Relaxed structures from a DFT study of Sc on Si's site in Si3N4 (P31c)

They can include metastable forms and reference structures, such as a clean host or a free molecule. Learned potentials proposed many of the starting structures, and made any amorphous part.

A periodic cell (N48ScSi35, charge -1), relaxed in r2SCAN:
84
Lattice="3.8763 -6.7139 5.6197 -7.7525 0 5.6197 -3.8763 -6.7139 -5.6197" pbc="T T T"
N -3.858 -6.747 -3.972
N -2.673 -8.888 -2.589
N -6.343 -6.706 -2.572
N -2.578 -4.609 -2.59
N -5.047 -9.335 -1.298
N -8.794 -6.38 -1.252
N -1.018 -6.362 -1.265
N -1.15 -2.639 -1.272
Si -3.583 -8.398 -1.166
N -3.889 -6.679 -1.197
Si -5.519 -6.119 -1.151
Si -2.555 -5.58 -1.157
N -5.646 -4.393 -1.181
Sc -1.276 -10.08 -0.068
Si -6.173 -9.592 -0.005
Si -7.974 -7.252 0.01
Si -0.181 -7.201 0.001
Si -5.239 -3.256 0.032
Si -2.309 -2.887 0.003
N -2.769 -8.738 0.247
N -6.331 -6.735 0.236
N -2.679 -4.571 0.227
N -5.587 -9.024 1.546
N -8.775 -7.029 1.549
N -1.051 -7.017 1.515
N -1.691 -2.315 1.533
Si -2.589 -7.82 1.635
N -5.022 -4.062 1.553
Si 0.307 -11.752 1.7
Si -10.303 -7.862 1.654
Si -5.513 -7.288 1.662
N -3.902 -6.68 1.687
Si -3.57 -4.999 1.656
Si -1.628 -0.574 1.651
N -1.145 -10.938 1.768
N -0.033 -4.514 2.432
N -3.878 -11.185 2.506
N -7.731 -4.475 2.482
Si 1.542 -3.873 2.726
Si -4.1 -12.864 2.828
Si -5.224 -10.157 2.813
Si -7.97 -6.157 2.824
Si -0.235 -6.205 2.801
Si -6.172 -3.814 2.806
Si -1.352 -3.455 2.798
Si -9.08 -3.44 2.799
Si -2.312 -10.534 2.88
N -6.511 -11.312 3.027
N -2.654 -8.829 3.042
N 1.342 -6.887 3.021
N -6.327 -6.683 3.05
N -2.641 -4.593 3.04
N -6.539 -2.132 3.032
N 2.187 -4.622 4.072
N -4.974 -9.371 4.347
N -5.543 -4.38 4.32
N -1.029 -6.397 4.353
Si 2.22 -6.255 4.374
Si -6.478 -12.302 4.456
Si -3.544 -8.407 4.459
N -3.873 -6.707 4.477
Si -5.497 -6.109 4.466
Si -2.558 -5.582 4.46
Si -7.43 -1.723 4.461
N -7.56 -8.768 5.175
N -0.007 -8.948 5.316
N -3.864 -2.217 5.284
Si -6.153 -9.577 5.598
Si -0.223 -7.259 5.63
Si -5.206 -3.255 5.586
N -6.654 -11.255 5.824
N 1.429 -6.755 5.832
N -2.665 -4.566 5.842
N -6.493 -2.123 5.837
N -2.622 -8.793 5.858
N -6.309 -6.599 5.892
N -5.505 -9.041 7.124
N -5.028 -4.067 7.094
Si -5.512 -7.305 7.25
N -1.027 -7.006 7.167
Si -2.564 -7.812 7.28
N -3.886 -6.697 7.289
Si -3.578 -4.994 7.265
N -3.877 -6.758 10.073

A periodic cell (N48ScSi35, charge +1), relaxed in r2SCAN:
84
Lattice="3.8763 -6.7139 5.6197 -7.7525 0 5.6197 -3.8763 -6.7139 -5.6197" pbc="T T T"
N -3.859 -6.675 -4.006
N -2.658 -8.837 -2.64
N -6.34 -6.692 -2.571
N -2.662 -4.534 -2.609
N -1.736 -11.224 -1.405
N -1.167 -6.448 -1.325
N -8.779 -6.349 -1.263
N -4.889 -9.411 -1.213
Si -3.501 -8.326 -1.232
N -3.921 -6.667 -1.196
Si -2.631 -5.526 -1.207
N -5.605 -4.39 -1.158
N -1.146 -2.613 -1.249
Si -5.539 -6.123 -1.142
Si -6.159 -9.595 -0.003
Si -0.88 -7.56 -0.05
Si -7.981 -7.259 -0.005
Si -2.285 -2.883 0.024
N -2.41 -8.575 0.128
Si -5.204 -3.248 0.075
N -6.339 -6.751 0.223
N -2.69 -4.559 0.218
Sc -2.743 -10.833 0.298
N -5.488 -9.028 1.515
N -8.778 -7.011 1.518
N -1.671 -2.273 1.549
Si 0.268 -11.656 1.619
Si -10.308 -7.81 1.607
Si -5.519 -7.285 1.64
N -1.111 -6.965 1.556
N -5.026 -4.076 1.586
N -1.23 -10.875 1.661
Si -2.599 -7.785 1.723
N -3.91 -6.683 1.674
Si -3.557 -4.988 1.662
Si -1.61 -0.532 1.652
N -3.824 -11.172 2.417
N 0.02 -4.482 2.411
N -7.746 -4.519 2.572
Si -4.097 -12.875 2.824
Si -5.203 -10.151 2.809
Si -7.991 -6.203 2.836
Si -0.202 -6.164 2.763
Si -6.182 -3.848 2.849
Si 1.589 -3.822 2.76
Si -1.298 -3.441 2.793
Si -2.241 -10.514 2.949
Si -9.071 -3.462 2.851
N -6.485 -11.295 3.008
N 1.391 -6.817 2.987
N -6.35 -6.736 3.023
N -2.609 -4.563 3.034
N -6.521 -2.15 3.042
N -2.643 -8.837 3.055
N -4.915 -9.412 4.346
N -0.98 -6.348 4.345
Si 2.265 -6.196 4.347
N -3.845 -6.706 4.445
Si -5.506 -6.203 4.424
Si -2.539 -5.571 4.443
N -5.574 -4.456 4.38
Si -6.459 -12.257 4.453
Si -3.52 -8.403 4.482
Si -7.417 -1.709 4.454
N 0.023 -8.929 5.339
N -3.85 -2.236 5.277
N -7.114 -8.249 5.371
Si -6.041 -9.581 5.649
Si -0.227 -7.251 5.624
Si -5.205 -3.281 5.603
N -6.272 -7.054 5.747
N -6.625 -11.186 5.795
N 1.406 -6.612 5.846
N -2.626 -4.571 5.84
N -6.471 -2.106 5.819
N -2.588 -8.789 5.861
N -5.009 -4.094 7.121
N -5.399 -9.09 7.175
N -1.025 -6.99 7.161
Si -2.549 -7.826 7.291
Si -5.471 -7.381 7.268
N -3.873 -6.705 7.272
Si -3.547 -5.008 7.251
N -3.855 -6.724 10.058

A periodic cell (N48ScSi35, atomic moments summing to 0.7 μB), relaxed in r2SCAN:
84
Lattice="3.8763 -6.7139 5.6197 -7.7525 0 5.6197 -3.8763 -6.7139 -5.6197" pbc="T T T"
N -3.857 -6.677 -4.011
N -2.646 -8.833 -2.642
N -6.343 -6.701 -2.579
N -2.665 -4.544 -2.611
N -1.628 -11.228 -1.44
N -8.781 -6.354 -1.263
N -1.154 -6.431 -1.319
N -4.912 -9.397 -1.206
Si -3.474 -8.368 -1.209
N -3.919 -6.688 -1.2
Si -5.532 -6.126 -1.157
Si -2.637 -5.539 -1.211
N -5.61 -4.391 -1.177
N -1.139 -2.628 -1.248
Si -6.168 -9.588 0.003
Si -0.89 -7.55 -0.036
Si -7.979 -7.255 -0.008
Si -2.285 -2.888 0.023
N -2.393 -8.524 0.145
Si -5.211 -3.259 0.059
Sc -2.913 -10.867 0.224
N -6.337 -6.745 0.219
N -2.692 -4.565 0.215
N -5.524 -9.022 1.531
N -8.774 -7.013 1.518
N -1.669 -2.28 1.549
Si 0.238 -11.644 1.614
N -1.236 -10.872 1.638
Si -10.309 -7.81 1.609
Si -5.523 -7.282 1.64
N -1.102 -6.942 1.575
N -5.025 -4.08 1.579
Si -1.608 -0.53 1.642
Si -2.59 -7.784 1.724
N -3.913 -6.684 1.683
Si -3.555 -4.994 1.661
N -3.843 -11.167 2.448
N 0.034 -4.47 2.448
N -7.746 -4.516 2.561
Si -4.095 -12.865 2.824
Si -5.207 -10.147 2.819
Si -7.993 -6.2 2.837
Si -0.185 -6.156 2.777
Si -6.182 -3.851 2.842
Si 1.622 -3.82 2.794
Si -9.08 -3.47 2.849
Si -1.294 -3.434 2.804
Si -2.243 -10.513 2.902
N -6.485 -11.298 3.01
N 1.397 -6.825 2.996
N -6.349 -6.724 3.023
N -2.606 -4.564 3.034
N -6.517 -2.154 3.039
N -2.646 -8.831 3.06
Si 2.285 -6.174 4.348
N -4.928 -9.397 4.354
N -0.976 -6.343 4.358
Si -5.504 -6.201 4.427
Si -2.537 -5.569 4.447
N -5.575 -4.455 4.373
Si -6.463 -12.257 4.456
Si -3.523 -8.405 4.481
N -3.842 -6.703 4.45
Si -7.413 -1.714 4.455
N 0.02 -8.941 5.334
N -3.858 -2.231 5.273
N -7.12 -8.236 5.38
Si -0.214 -7.262 5.622
Si -5.207 -3.281 5.6
Si -6.054 -9.575 5.655
N -6.613 -11.187 5.801
N -6.263 -7.047 5.753
N 1.418 -6.647 5.829
N -2.626 -4.568 5.843
N -6.471 -2.11 5.821
N -2.591 -8.794 5.861
N -5.012 -4.098 7.105
N -5.404 -9.089 7.181
N -1.017 -6.995 7.16
Si -2.542 -7.827 7.289
Si -5.469 -7.379 7.276
N -3.867 -6.706 7.274
Si -3.552 -5.005 7.256
N -3.842 -6.739 10.06

A periodic cell (N48ScSi35, charge -2, atomic moments summing to 0.5 μB), relaxed in r2SCAN:
84
Lattice="3.8763 -6.7139 5.6197 -7.7525 0 5.6197 -3.8763 -6.7139 -5.6197" pbc="T T T"
N -3.878 -6.749 -3.974
N -2.712 -8.875 -2.629
N -6.349 -6.711 -2.558
N -2.569 -4.651 -2.614
N -5.045 -9.344 -1.298
N -1.018 -6.372 -1.255
N -1.156 -2.651 -1.274
Si -3.564 -8.418 -1.161
N -3.892 -6.691 -1.188
N -8.789 -6.371 -1.25
Si -2.559 -5.591 -1.169
Si -5.52 -6.121 -1.144
N -5.69 -4.401 -1.135
Sc -1.221 -10.238 -0.056
Si -6.173 -9.591 -0.004
Si -7.972 -7.245 0.008
Si -0.189 -7.235 0.01
Si -5.255 -3.254 0.047
Si -2.321 -2.889 -0.003
N -2.746 -8.775 0.24
N -6.329 -6.741 0.246
N -2.689 -4.575 0.219
N -8.778 -7.032 1.546
N -1.045 -7.031 1.529
N -1.713 -2.312 1.53
N -5.595 -9.023 1.55
Si -10.32 -7.846 1.634
Si -2.579 -7.849 1.622
N -5.023 -4.066 1.56
Si 0.262 -11.752 1.663
Si -5.51 -7.289 1.671
N -3.895 -6.692 1.683
Si -3.571 -5.009 1.652
Si -1.645 -0.568 1.652
N -1.089 -10.832 1.905
N -0.062 -4.516 2.394
N -3.873 -11.175 2.52
N -7.736 -4.481 2.479
Si 1.508 -3.841 2.648
Si -4.099 -12.855 2.831
Si -5.224 -10.152 2.822
Si -7.981 -6.162 2.829
Si -0.218 -6.21 2.812
Si -6.182 -3.818 2.799
Si -9.097 -3.456 2.796
Si -1.362 -3.453 2.793
Si -2.313 -10.505 2.924
N -6.509 -11.306 3.026
N -2.656 -4.587 3.04
N -6.545 -2.138 3.024
N -2.678 -8.809 3.061
N 1.359 -6.863 3.082
N -6.331 -6.682 3.057
N 2.184 -4.573 3.943
N -5.554 -4.379 4.311
N -4.976 -9.357 4.351
N -1.04 -6.392 4.355
Si -7.443 -1.716 4.446
Si -6.476 -12.294 4.465
Si -3.558 -8.387 4.469
N -3.886 -6.69 4.486
Si -5.513 -6.107 4.485
Si 2.266 -6.136 4.471
Si -2.565 -5.575 4.461
N -7.561 -8.787 5.174
N -0.024 -8.954 5.316
N -3.858 -2.205 5.26
Si -6.15 -9.565 5.612
Si -0.238 -7.261 5.631
Si -5.204 -3.237 5.553
N -6.602 -11.243 5.834
N -2.666 -4.561 5.844
N -6.494 -2.111 5.815
N -2.632 -8.781 5.866
N 1.392 -6.75 5.855
N -6.321 -6.6 5.912
N -5.033 -4.048 7.046
N -5.508 -9.027 7.145
N -1.039 -6.999 7.175
Si -2.577 -7.799 7.287
Si -5.528 -7.288 7.295
N -3.896 -6.683 7.292
Si -3.592 -4.978 7.27
N -3.858 -6.759 10.054

A periodic cell (N48ScSi35, charge -3), relaxed in r2SCAN:
84
Lattice="3.8763 -6.7139 5.6197 -7.7525 0 5.6197 -3.8763 -6.7139 -5.6197" pbc="T T T"
Si -5.453 -6.977 -3.967
N -3.699 -6.887 -3.995
Si -3.508 -5.203 -3.929
N -2.611 -8.904 -2.567
N -2.605 -4.58 -2.601
N -6.42 -6.813 -2.489
N -5.019 -9.317 -1.292
N -1.031 -6.354 -1.267
N -5.597 -4.34 -1.271
N -1.153 -2.615 -1.268
Si -3.562 -8.358 -1.193
N -3.9 -6.639 -1.233
N -8.802 -6.363 -1.238
Si -5.535 -6.065 -1.194
Si -2.569 -5.542 -1.152
Si -6.135 -9.573 0.001
Si -7.935 -7.239 -0.01
Si -0.234 -7.222 0.025
Si -5.267 -3.246 -0.012
Si -2.309 -2.801 0.045
Sc -1.34 -10.149 0.235
N -2.762 -8.658 0.213
N -6.314 -6.681 0.236
N -2.665 -4.521 0.228
N -1.075 -6.963 1.533
N -5.042 -4.055 1.528
N -1.681 -2.223 1.543
N -5.577 -8.993 1.552
N -8.705 -7.07 1.552
Si -3.563 -4.976 1.643
N -1.31 -11.795 1.719
Si -10.2 -7.959 1.653
Si -2.576 -7.865 1.678
Si -5.486 -7.252 1.654
N -3.886 -6.648 1.682
N -3.834 -11.152 2.493
N -7.744 -4.468 2.496
N -0.022 -4.476 2.459
Si -2.137 -10.432 2.667
Si -4.088 -12.825 2.837
Si -5.158 -10.126 2.829
Si -7.961 -6.162 2.829
Si -0.247 -6.163 2.803
Si 1.572 -3.876 2.794
Si -6.175 -3.802 2.793
Si -9.095 -3.42 2.81
Si -1.353 -3.381 2.774
N -6.479 -11.295 3.031
N 1.344 -6.831 3.002
N -2.642 -4.55 3.035
N -6.541 -2.124 3.037
N -2.834 -8.746 3.106
N -6.321 -6.67 3.053
N 2.199 -4.587 4.159
N -5.536 -4.371 4.307
N -5.041 -9.349 4.392
N -1.043 -6.377 4.353
Si 2.216 -6.229 4.377
Si -6.478 -12.283 4.463
Si -3.621 -8.37 4.513
N -3.901 -6.651 4.538
Si -5.514 -6.091 4.474
Si -2.567 -5.554 4.451
Si -7.422 -1.717 4.479
N -0.038 -8.938 5.318
N -7.642 -8.813 5.276
N -3.833 -2.212 5.283
Si -6.204 -9.577 5.634
Si -0.241 -7.256 5.628
Si -5.161 -3.272 5.582
N 1.408 -6.826 5.759
N -2.653 -4.543 5.844
N -6.448 -2.165 5.815
N -6.633 -11.263 5.859
N -2.654 -8.784 5.879
N -6.34 -6.615 5.876
N -5.504 -9.02 7.138
N -5.014 -4.072 7.113
Si -5.522 -7.283 7.245
N -1.044 -6.973 7.167
Si -2.563 -7.798 7.29
N -3.888 -6.681 7.303
Si -3.55 -4.979 7.277
N -3.875 -6.749 10.075

A periodic cell (N48ScSi35, charge -5), relaxed in r2SCAN:
84
Lattice="3.8763 -6.7139 5.6197 -7.7525 0 5.6197 -3.8763 -6.7139 -5.6197" pbc="T T T"
Si -5.449 -6.941 -3.993
N -3.706 -6.881 -3.992
Si -3.52 -5.196 -3.923
N -2.607 -8.904 -2.563
N -2.614 -4.638 -2.571
N -6.405 -6.797 -2.505
N -1.669 -11.291 -1.443
N -5.018 -9.305 -1.3
N -1.068 -6.399 -1.268
N -5.63 -4.326 -1.268
Si -3.555 -8.367 -1.173
N -3.922 -6.654 -1.225
N -8.793 -6.353 -1.244
Si -5.541 -6.051 -1.195
N -1.13 -2.652 -1.224
Si -2.585 -5.579 -1.132
Si -6.129 -9.563 0.002
Si -7.934 -7.228 -0.009
Si -5.295 -3.221 -0.016
Si -0.229 -7.179 0.056
Si -2.307 -2.812 0.058
N -2.773 -8.67 0.234
N -6.312 -6.678 0.239
N -2.669 -4.532 0.228
Sc -1.315 -10.124 0.261
N -5.039 -4.053 1.519
N -1.677 -2.207 1.54
N -5.585 -8.996 1.561
N -8.709 -7.061 1.553
N -1.097 -6.982 1.563
Si -3.56 -4.989 1.65
N -1.306 -11.715 1.74
Si -10.204 -7.954 1.659
Si -5.471 -7.255 1.667
N -3.881 -6.654 1.67
Si -2.578 -7.955 1.77
N -3.825 -11.185 2.405
N -7.74 -4.488 2.537
N -0.002 -4.465 2.453
Si -2.225 -10.35 2.709
Si -4.08 -12.831 2.822
Si -5.14 -10.176 2.815
Si -0.16 -6.188 2.761
Si 1.595 -3.886 2.791
Si -6.173 -3.788 2.787
Si -1.329 -3.371 2.759
N 1.434 -6.84 2.873
Si -7.96 -6.18 2.856
Si -9.116 -3.472 2.874
N -6.477 -11.329 2.989
N -2.615 -4.512 3.008
N -6.527 -2.114 3.045
N -6.318 -6.686 3.067
N -3.029 -8.727 3.237
N -0.997 -6.357 4.326
Si 2.229 -6.248 4.276
N -5.53 -4.325 4.287
N -5.02 -9.677 4.415
Si -2.53 -5.526 4.414
Si -6.482 -12.263 4.45
N -3.885 -6.518 4.466
Si -5.519 -6.058 4.496
Si -7.419 -1.715 4.474
Si -3.943 -8.309 4.768
N -0.03 -8.943 5.304
N -7.599 -8.772 5.318
N -3.827 -2.196 5.278
Si -0.218 -7.25 5.597
Si -5.156 -3.261 5.573
Si -6.156 -9.569 5.662
N 1.435 -6.813 5.719
N -2.613 -4.526 5.828
N -6.438 -2.148 5.818
N -6.69 -11.274 5.859
N -2.653 -8.783 5.91
N -6.47 -6.363 5.893
Si -5.392 -7.42 6.883
N -4.985 -4.047 7.106
N -0.996 -6.999 7.159
Si -3.536 -4.997 7.241
N -5.611 -9.14 7.255
Si -2.533 -7.791 7.288
N -3.83 -6.673 7.292
N -3.861 -6.754 10.064

A periodic cell (N48ScSi35, charge -4, atomic moments summing to 0.5 μB), relaxed in r2SCAN:
84
Lattice="3.8763 -6.7139 5.6197 -7.7525 0 5.6197 -3.8763 -6.7139 -5.6197" pbc="T T T"
Si -5.444 -6.96 -3.963
N -3.692 -6.805 -4.001
N -2.631 -8.889 -2.584
N -2.596 -4.585 -2.582
N -6.429 -6.856 -2.471
N -1.683 -11.293 -1.451
N -5.013 -9.325 -1.284
N -8.8 -6.404 -1.251
N -1.025 -6.348 -1.263
N -5.615 -4.351 -1.267
N -1.147 -2.618 -1.266
Si -3.553 -8.358 -1.187
N -3.902 -6.64 -1.225
Si -5.537 -6.074 -1.2
Si -2.567 -5.545 -1.155
Si -6.131 -9.578 0.008
Si -7.931 -7.247 -0.008
Si -0.225 -7.231 0.012
Si -5.274 -3.258 -0.017
Si -2.305 -2.798 0.047
N -2.742 -8.647 0.207
N -6.311 -6.688 0.24
N -2.66 -4.524 0.233
Sc -1.277 -10.147 0.288
N -1.063 -6.977 1.531
N -5.04 -4.056 1.532
N -1.669 -2.224 1.545
N -5.578 -8.996 1.561
N -8.695 -7.072 1.554
Si -3.559 -4.977 1.643
N -1.409 -11.853 1.731
Si 0.288 -11.752 1.682
Si -10.224 -7.907 1.651
Si -2.57 -7.878 1.675
Si -5.482 -7.253 1.659
N -3.882 -6.647 1.687
N -3.859 -11.168 2.517
N -7.745 -4.46 2.497
N -0.019 -4.476 2.461
Si -2.152 -10.449 2.645
Si -4.081 -12.844 2.84
Si -5.167 -10.131 2.847
Si -7.966 -6.154 2.828
Si -0.238 -6.166 2.796
Si 1.574 -3.863 2.807
Si -6.177 -3.801 2.795
Si -9.109 -3.421 2.813
Si -1.347 -3.38 2.777
N -6.483 -11.305 3.025
N 1.352 -6.825 2.998
N -2.639 -4.55 3.038
N -6.537 -2.122 3.036
N -2.843 -8.746 3.106
N -6.317 -6.653 3.051
N -1.038 -6.381 4.348
N -5.54 -4.361 4.315
N -5.042 -9.353 4.405
Si 2.221 -6.219 4.377
Si -6.463 -12.303 4.452
Si -3.629 -8.376 4.512
N -3.902 -6.649 4.54
Si -5.514 -6.085 4.477
Si -2.564 -5.558 4.451
Si -7.424 -1.713 4.477
N -7.62 -8.788 5.195
N -0.042 -8.953 5.316
N -3.83 -2.221 5.292
Si -6.231 -9.592 5.646
Si -0.234 -7.269 5.619
Si -5.17 -3.261 5.595
N 1.419 -6.87 5.738
N -6.584 -11.291 5.82
N -2.649 -4.549 5.844
N -6.451 -2.144 5.819
N -2.653 -8.786 5.876
N -6.336 -6.6 5.882
N -5.498 -9.017 7.137
N -5.016 -4.069 7.119
Si -5.52 -7.286 7.242
N -1.037 -6.983 7.158
Si -2.56 -7.801 7.285
N -3.885 -6.683 7.295
Si -3.552 -4.981 7.276
N -3.874 -6.751 10.056

A periodic cell (N48ScSi35, charge -1), relaxed in r2SCAN:
84
Lattice="3.8763 -6.7139 5.6197 -7.7525 0 5.6197 -3.8763 -6.7139 -5.6197" pbc="T T T"
N -3.879 -6.723 -3.976
N -2.646 -8.85 -2.627
N -6.324 -6.704 -2.592
N -2.627 -4.62 -2.589
N -1.596 -11.14 -1.315
N -5.081 -9.299 -1.318
N -8.8 -6.427 -1.294
N -1.031 -6.399 -1.27
N -1.171 -2.62 -1.279
Si -3.556 -8.463 -1.205
N -3.861 -6.757 -1.156
N -5.524 -4.467 -1.23
Si -5.494 -6.184 -1.145
Si -2.569 -5.604 -1.147
Si -1.347 -10.018 -0.013
Si -6.176 -9.596 -0.012
Si -8.012 -7.284 -0.016
Si -0.162 -7.244 -0.012
Si -5.248 -3.245 -0.018
Si -2.329 -2.885 -0.016
N -2.688 -9.022 0.096
N -6.393 -6.757 0.195
N -2.699 -4.56 0.212
N -1.159 -10.829 1.546
N -5.551 -9.016 1.529
N -8.805 -7.007 1.516
N -0.83 -6.891 1.486
N -1.7 -2.314 1.513
Si 0.312 -11.735 1.645
Si -10.319 -7.843 1.627
Si -5.591 -7.261 1.637
N -4.116 -6.509 1.642
Si -3.63 -4.929 1.645
N -5.036 -3.942 1.554
Si -1.633 -0.582 1.637
Sc -2.6 -7.803 1.688
N -3.874 -11.211 2.515
N -7.757 -4.47 2.498
N 0.031 -4.433 2.537
Si -4.092 -12.89 2.81
Si -5.213 -10.151 2.815
Si -8.008 -6.157 2.814
Si -0.152 -6.128 2.799
Si -6.192 -3.796 2.809
Si 1.612 -3.818 2.812
Si -9.114 -3.445 2.811
Si -1.355 -3.438 2.795
Si -2.287 -10.595 2.868
N -6.499 -11.312 3.018
N -6.402 -6.732 3.048
N 1.475 -6.681 3.024
N -2.633 -4.588 3.012
N -6.552 -2.122 3.057
N -2.604 -8.998 3.263
N -0.997 -6.38 4.326
N -5.558 -4.416 4.32
Si -6.438 -12.302 4.444
N -5.061 -9.34 4.357
N -3.843 -6.738 4.421
Si -5.479 -6.157 4.402
Si 2.279 -6.138 4.445
Si -2.543 -5.593 4.425
Si -3.571 -8.459 4.513
Si -7.45 -1.708 4.463
N -7.756 -8.952 5.315
N -0.013 -8.93 5.269
N -3.89 -2.255 5.309
Si -6.199 -9.605 5.627
Si -0.212 -7.249 5.601
Si -5.234 -3.295 5.606
N -6.541 -11.301 5.84
N -6.247 -6.767 5.792
N 1.433 -6.728 5.828
N -2.655 -4.579 5.819
N -6.512 -2.133 5.832
N -2.664 -8.839 5.906
N -1.012 -7.03 7.147
N -5.023 -4.105 7.134
N -5.57 -9.033 7.158
Si -5.484 -7.295 7.25
Si -3.545 -5.013 7.248
Si -2.546 -7.835 7.29
N -3.853 -6.71 7.268
N -3.858 -6.726 10.092

A periodic cell (N48ScSi35, charge +1), relaxed in r2SCAN:
84
Lattice="3.8763 -6.7139 5.6197 -7.7525 0 5.6197 -3.8763 -6.7139 -5.6197" pbc="T T T"
N -3.881 -6.72 -3.951
N -2.645 -8.84 -2.628
N -6.32 -6.692 -2.593
N -2.626 -4.616 -2.588
N -1.605 -11.134 -1.323
N -5.079 -9.301 -1.325
N -8.794 -6.415 -1.299
N -1.027 -6.393 -1.279
N -1.17 -2.612 -1.286
Si -3.561 -8.477 -1.213
N -5.522 -4.457 -1.24
N -3.859 -6.753 -1.102
Si -5.511 -6.166 -1.145
Si -2.551 -5.584 -1.147
Si -1.34 -10.026 -0.02
Si -6.188 -9.594 -0.023
Si -8.017 -7.277 -0.024
Si -0.147 -7.232 -0.035
Si -5.246 -3.236 -0.033
Si -2.326 -2.871 -0.026
N -2.697 -9.037 0.094
N -6.386 -6.759 0.195
N -2.701 -4.551 0.212
N -1.154 -10.821 1.539
N -5.556 -9.02 1.52
N -8.803 -6.997 1.51
N -0.814 -6.877 1.47
N -5.046 -3.943 1.539
N -1.704 -2.308 1.508
Si 0.314 -11.723 1.647
Si -10.308 -7.837 1.621
Si -5.616 -7.286 1.637
Si -3.627 -4.89 1.642
Si -1.642 -0.581 1.636
Sc -2.574 -7.809 1.678
N -4.113 -6.51 1.651
N -3.875 -11.205 2.5
N -7.761 -4.458 2.483
N 0.034 -4.426 2.524
Si -4.093 -12.885 2.805
Si -5.219 -10.154 2.804
Si -8.014 -6.137 2.797
Si -0.139 -6.117 2.795
Si -6.201 -3.784 2.798
Si 1.618 -3.809 2.797
Si -9.115 -3.435 2.807
Si -1.352 -3.43 2.78
Si -2.287 -10.602 2.852
N -6.502 -11.313 3.011
N -6.398 -6.712 3.039
N 1.485 -6.673 3.015
N -2.626 -4.588 3.003
N -6.557 -2.11 3.046
N -2.626 -9.001 3.245
N -5.074 -9.339 4.345
N -0.991 -6.377 4.312
N -5.561 -4.399 4.308
Si -6.427 -12.293 4.443
N -3.848 -6.729 4.375
Si -5.491 -6.125 4.395
Si 2.276 -6.133 4.444
Si -2.524 -5.582 4.418
Si -3.589 -8.472 4.505
Si -7.451 -1.708 4.458
N -7.763 -8.942 5.312
N -0.013 -8.924 5.257
N -3.89 -2.244 5.295
Si -6.198 -9.604 5.627
Si -0.21 -7.243 5.595
Si -5.232 -3.284 5.598
N -6.551 -11.295 5.837
N -6.236 -6.765 5.779
N 1.436 -6.724 5.823
N -2.659 -4.579 5.808
N -6.511 -2.123 5.829
N -2.66 -8.82 5.886
N -1.008 -7.02 7.138
N -5.021 -4.096 7.126
N -5.578 -9.028 7.153
Si -5.486 -7.299 7.242
N -3.852 -6.706 7.244
Si -3.548 -4.999 7.24
Si -2.533 -7.827 7.283
N -3.856 -6.717 10.095

A periodic cell (N48ScSi35, charge +1, atomic moments summing to 1.4 μB), relaxed in r2SCAN:
84
Lattice="3.8763 -6.7139 5.6197 -7.7525 0 5.6197 -3.8763 -6.7139 -5.6197" pbc="T T T"
N -3.879 -6.73 -3.937
N -2.642 -8.85 -2.619
N -6.322 -6.706 -2.585
N -2.628 -4.622 -2.582
N -1.603 -11.142 -1.321
N -5.077 -9.31 -1.317
N -8.796 -6.422 -1.294
N -1.033 -6.401 -1.269
N -1.169 -2.616 -1.278
Si -3.557 -8.481 -1.201
N -5.522 -4.463 -1.235
N -3.864 -6.76 -1.066
Si -5.515 -6.174 -1.139
Si -2.562 -5.591 -1.141
Si -1.351 -10.043 -0.004
Si -6.186 -9.602 -0.015
Si -8.021 -7.281 -0.016
Si -0.138 -7.228 -0.038
Si -5.252 -3.238 -0.029
Si -2.325 -2.876 -0.021
N -2.696 -9.046 0.104
N -6.393 -6.756 0.204
N -2.696 -4.559 0.221
N -1.153 -10.838 1.545
N -5.547 -9.024 1.524
N -8.807 -7.006 1.519
N -0.81 -6.868 1.477
N -5.05 -3.939 1.545
N -1.699 -2.315 1.512
Si -10.314 -7.845 1.627
Si -5.642 -7.292 1.646
Si -3.631 -4.874 1.648
Si -1.637 -0.581 1.642
Si 0.319 -11.741 1.652
Sc -2.591 -7.817 1.676
N -4.135 -6.499 1.668
N -3.874 -11.212 2.51
N -7.761 -4.464 2.495
N 0.031 -4.437 2.545
Si -4.092 -12.894 2.812
Si -5.22 -10.164 2.809
Si -8.02 -6.142 2.805
Si -0.131 -6.134 2.826
Si -6.202 -3.784 2.805
Si 1.631 -3.811 2.8
Si -9.115 -3.441 2.817
Si -1.364 -3.427 2.79
Si -2.285 -10.61 2.858
N -6.507 -11.314 3.017
N 1.486 -6.688 3.023
N -2.625 -4.595 3.007
N -6.41 -6.728 3.053
N -6.556 -2.114 3.055
N -2.599 -8.999 3.245
N -5.073 -9.339 4.345
N -3.849 -6.736 4.34
N -0.992 -6.386 4.326
N -5.556 -4.406 4.309
Si -6.431 -12.303 4.446
Si -5.494 -6.133 4.398
Si -2.527 -5.586 4.423
Si -3.578 -8.478 4.501
Si 2.284 -6.149 4.451
Si -7.448 -1.707 4.465
N -0.013 -8.931 5.267
N -3.889 -2.25 5.307
N -7.761 -8.95 5.355
Si -6.18 -9.62 5.641
Si -0.207 -7.25 5.611
Si -5.232 -3.291 5.6
N -6.545 -11.304 5.843
N -6.235 -6.763 5.788
N 1.435 -6.726 5.831
N -2.655 -4.585 5.814
N -6.513 -2.136 5.837
N -2.667 -8.828 5.892
N -1.009 -7.029 7.147
N -5.024 -4.11 7.126
N -5.57 -9.032 7.161
Si -5.475 -7.3 7.245
N -3.848 -6.711 7.23
Si -3.544 -5.012 7.244
Si -2.537 -7.835 7.287
N -3.854 -6.723 10.095
